Relaxed structures: MoS2

In MoS2, one S atom in 16 was replaced by N, As or Te. All runs used one cell of 24 atoms, in which the atoms and the lattice relaxed.

N substituting for S in MoS2 (P63/mmc), 1 in 16, relaxed in PBE+D3(BJ) (VASP):
{"group": "P3m1", "cell": {"a": 6.275, "c": 11.994}, "sites": [["Mo", "1a", 0, 0, 0.2494], ["Mo", "1b", "1/3", "2/3", 0.7443], ["Mo", "3d", 0, 0.5, 0.2503], ["Mo", "3d", 0.3185, 0.1592, 0.7458], ["N", "1a", 0, 0, 0.6621], ["S", "1a", 0, 0, 0.8872], ["S", "1b", "1/3", "2/3", 0.1193], ["S", "1b", "1/3", "2/3", 0.3809], ["S", "3d", 0.332, 0.166, 0.3807], ["S", "3d", 0.3344, 0.1672, 0.1194], ["S", "3d", 0.5006, 0.0012, 0.8741], ["S", "3d", 0.5009, 0.0018, 0.6153]]}

Te substituting for S in MoS2 (P63/mmc), 1 in 16, relaxed in PBE+D3(BJ) (VASP):
{"group": "P3m1", "cell": {"a": 6.331, "c": 12.301}, "sites": [["Mo", "1a", 0, 0, 0.2466], ["Mo", "1b", "1/3", "2/3", 0.7563], ["Mo", "3d", 0.0005, 0.5002, 0.2458], ["Mo", "3d", 0.3383, 0.1691, 0.7572], ["S", "1a", 0, 0, 0.8802], ["S", "1b", "1/3", "2/3", 0.119], ["S", "1b", "1/3", "2/3", 0.3734], ["S", "3d", 0.0017, 0.5009, 0.8842], ["S", "3d", 0.3327, 0.1663, 0.1192], ["S", "3d", 0.3354, 0.1677, 0.3726], ["S", "3d", 0.5001, 0.0002, 0.6297], ["Te", "1a", 0, 0, 0.5985]]}
